TaNb3Se8 (Imm2)

This crystal was modelled from TaSe2 (P63/mmc) by replacing 75% of the Ta by Nb in an ordered pattern.

How was it computed?
We optimised the atoms and lattice with plane-wave r2SCAN+D3(BJ) in VASP, keeping the symmetry. For comparison we relaxed it with rev-vdW-DF2 (VASP).

Computing times, on virtual CPUs of a shared Intel Xeon server
Method | k-points | One run
r2SCAN+D3(BJ) (VASP) | 9×9×9 | 3.2 min on 16 CPUs
rev-vdW-DF2 (VASP) | 9×9×9 | 3.1 min on 12 CPUs
One run is the wall time to compute the 12-atom cell from scratch, at fixed geometry with those k-points, plus any analysis of its bands, orbitals and charges, which differs between methods.

The density of states is a broadened average over interpolated bands, and can be 20% or more from the value at the Fermi level itself.

What does the calculation predict?
Volume per atom (Å³): r2SCAN+D3(BJ) gives 22.26, rev-vdW-DF2 gives 22.14
Density of states within 0.4 eV of E_F (states/eV per atom): r2SCAN+D3(BJ) gives 0.66, rev-vdW-DF2 gives 0.72

It has no band gap in r2SCAN+D3(BJ), and the states at the Fermi level are mainly Nb d.

Where are the atoms?
The crystal is orthorhombic (Imm2). Its primitive cell in extended XYZ format, in Å:
12
Lattice="-3.4519 0 0 0 5.9939 0 1.726 2.997 -12.9093" pbc="T T T"
Se -1.726 5.002 -4.919
Se 0 2.013 -4.855
Se 0 3.985 -8.02
Se -1.726 6.984 -8.021
Se 0 3.987 -11.343
Se -1.726 6.982 -11.344
Se -1.726 5.002 -1.535
Se 0 2.013 -1.6
Nb -1.726 4.985 -9.681
Nb 0 7.982 -9.683
Nb 0 4.067 -3.227
Ta -1.726 0.942 -3.227